Relaxed structures: LaCuZn2Si

Superlattices of LaCuZn2Si and LaCuZn2Ge were built with (001) interfaces. Each has n planes of Si and then n of Ge, and n was varied. Indices refer to the conventional cell of the ordered crystal (Imm2). On the tetragonal axes of the simpler crystal in which Zn and Cu aren't told apart, (001) is of the type {001}. Each stands free: its atoms and lattice relaxed, so the two kinds of layer share one in-plane lattice. The two pure crystals are given unstrained, in the same structure.

LaCuZn2Si (Imm2), relaxed in SOGGA (VASP):
{"group": "Imm2", "cell": {"a": 4.132, "b": 4.162, "c": 10.174}, "sites": [["Cu", "2b", 0, 0.5, 0.7394], ["La", "2a", 0, 0, 0.0019], ["Si", "2a", 0, 0, 0.6191], ["Zn", "2a", 0, 0, 0.3796], ["Zn", "2b", 0, 0.5, 0.2493]]}

La2Cu2Zn4SiGe (Pmm2), 1 + 1 superlattice, relaxed in PBEsol (GPAW):
{"group": "Pmm2", "cell": {"a": 4.173, "b": 4.198, "c": 10.255}, "sites": [["Cu", "1b", 0, 0.5, 0.7389], ["Cu", "1c", 0.5, 0, 0.2455], ["Ge", "1d", 0.5, 0.5, 0.1158], ["La", "1a", 0, 0, 0.0001], ["La", "1d", 0.5, 0.5, 0.503], ["Si", "1a", 0, 0, 0.6195], ["Zn", "1a", 0, 0, 0.3806], ["Zn", "1b", 0, 0.5, 0.253], ["Zn", "1c", 0.5, 0, 0.7482], ["Zn", "1d", 0.5, 0.5, 0.8739]]}

La2Cu2Zn4SiGe (Pmm2), 1 + 1 superlattice, relaxed in SOGGA (VASP):
{"group": "Pmm2", "cell": {"a": 4.153, "b": 4.178, "c": 10.22}, "sites": [["Cu", "1b", 0, 0.5, 0.7389], ["Cu", "1c", 0.5, 0, 0.245], ["Ge", "1d", 0.5, 0.5, 0.1159], ["La", "1a", 0, 0, 0.0002], ["La", "1d", 0.5, 0.5, 0.5032], ["Si", "1a", 0, 0, 0.6196], ["Zn", "1a", 0, 0, 0.3811], ["Zn", "1b", 0, 0.5, 0.2525], ["Zn", "1c", 0.5, 0, 0.7479], ["Zn", "1d", 0.5, 0.5, 0.8744]]}

LaCuZn2Ge (Imm2), relaxed in PBEsol (GPAW):
{"group": "Imm2", "cell": {"a": 4.174, "b": 4.223, "c": 10.324}, "sites": [["Cu", "2b", 0, 0.5, 0.7435], ["Ge", "2a", 0, 0, 0.6161], ["La", "2a", 0, 0, 0.0015], ["Zn", "2a", 0, 0, 0.3756], ["Zn", "2b", 0, 0.5, 0.2526]]}

LaCuZn2Ge (Imm2), relaxed in SOGGA (VASP):
{"group": "Imm2", "cell": {"a": 4.155, "b": 4.203, "c": 10.286}, "sites": [["Cu", "2b", 0, 0.5, 0.7432], ["Ge", "2a", 0, 0, 0.6163], ["La", "2a", 0, 0, 0.0015], ["Zn", "2a", 0, 0, 0.3761], ["Zn", "2b", 0, 0.5, 0.2522]]}
